Relaxed structures: Nb4GaS8

One point defect at a time was put into Nb4GaS8: S vacancy (4-fold site); Nb vacancy; O interstitial. The perfect cell has 26 atoms. Its lattice was held, and the atoms relaxed.

Nb4GaS8 (F-43m), relaxed in PBEsol (VASP):
{"group": "F-43m", "cell": {"a": 9.914}, "sites": [["Ga", "4d", 0.25, 0.25, 0.75], ["Nb", "16e", 0.1445, 0.1445, 0.3555], ["S", "16e", 0.1165, 0.1165, 0.6165], ["S", "16e", 0.1167, 0.1167, 0.1167]]}

A neutral S vacancy (4-fold site) in Nb4GaS8 (F-43m), 26-atom cell, relaxed in PBEsol (VASP):
25
Lattice="0 -4.957 -4.957 0 -4.957 4.957 -9.9141 0 0" pbc="T T T"
S -6.066 -3.864 -3.763
S -1.134 -3.777 -3.729
Ga -7.411 -2.483 -2.474
Nb -8.483 -6.382 -1.435
Nb -1.43 -3.615 -1.342
S -1.168 -6.174 -1.191
S -1.134 -1.228 -1.18
S -6.104 -6.148 -1.116
S -8.733 -3.81 -1.147
S -3.795 -3.818 -1.139
S -6.066 -1.194 -1.093
S -3.819 -6.082 1.125
S -8.755 -6.115 1.158
S -6.104 -3.841 1.191
S -1.168 -3.766 1.217
S -8.771 -1.155 1.155
Nb -3.517 -8.417 1.444
Nb -1.449 -6.342 1.385
Nb -8.483 -3.522 1.425
Nb -6.432 -1.474 1.474
Ga -2.856 -2.13 2.13
Nb -3.517 -6.401 3.46
Nb -6.276 -3.552 3.552
S -8.672 -3.807 3.807
S -3.738 -3.843 3.843

A neutral Nb vacancy in Nb4GaS8 (F-43m), 26-atom cell, relaxed in PBEsol (VASP):
25
Lattice="0 -4.957 -4.957 0 -4.957 4.957 -9.9141 0 0" pbc="T T T"
S -3.801 -6.087 -3.821
S -6.137 -3.789 -3.789
S -1.163 -3.766 -3.766
Nb -3.58 -3.527 -3.527
Ga -7.474 -2.45 -2.45
Ga -2.597 -7.36 -2.403
Nb -8.473 -6.408 -1.451
Nb -1.473 -3.505 -1.356
S -6.118 -6.147 -1.19
S -8.767 -3.839 -1.151
S -3.759 -3.817 -1.201
S -6.15 -1.168 -1.168
S -1.145 -1.199 -1.199
S -3.801 -8.778 -1.13
S -1.112 -6.1 -1.143
S -3.759 -6.158 1.14
S -8.767 -6.108 1.118
S -6.083 -3.828 1.129
S -1.177 -3.736 1.221
S -8.716 -1.157 1.151
Nb -8.465 -3.528 1.429
Nb -6.325 -1.452 1.36
Nb -1.473 -6.313 1.452
Nb -6.325 -3.597 3.505
S -8.716 -3.806 3.801

A neutral O interstitial in Nb4GaS8 (F-43m), 26-atom cell, relaxed in PBEsol (VASP):
27
Lattice="0 -4.957 -4.957 0 -4.957 4.957 -9.9141 0 0" pbc="T T T"
S -6.161 -3.886 -3.794
Nb -1.446 -3.447 -1.532
Nb -8.487 -6.4 -1.435
S -3.796 -3.791 -1.261
S -1.144 -5.983 -1.186
S -8.718 -3.808 -1.217
S -6.086 -6.155 -1.073
S -6.044 -1.196 -1.102
S -8.32 -8.705 -0.594
S -1.167 -3.782 0.997
S -1.2 -8.706 1.06
S -3.798 -6.166 1.091
S -6.12 -3.9 1.138
S -8.855 -1.201 1.145
S -3.832 -1.186 1.1
S -8.755 -6.069 1.192
Nb -3.58 -8.538 1.305
Nb -8.466 -3.538 1.323
Nb -1.421 -6.339 1.424
Nb -6.469 -1.538 1.518
Ga -2.332 -2.373 2.365
Ga -7.366 -7.381 2.47
O -9.437 -3.335 3.169
Nb -3.456 -6.374 3.463
Nb -6.079 -3.556 3.502
S -3.604 -3.775 3.682
S -1.097 -6.041 3.772
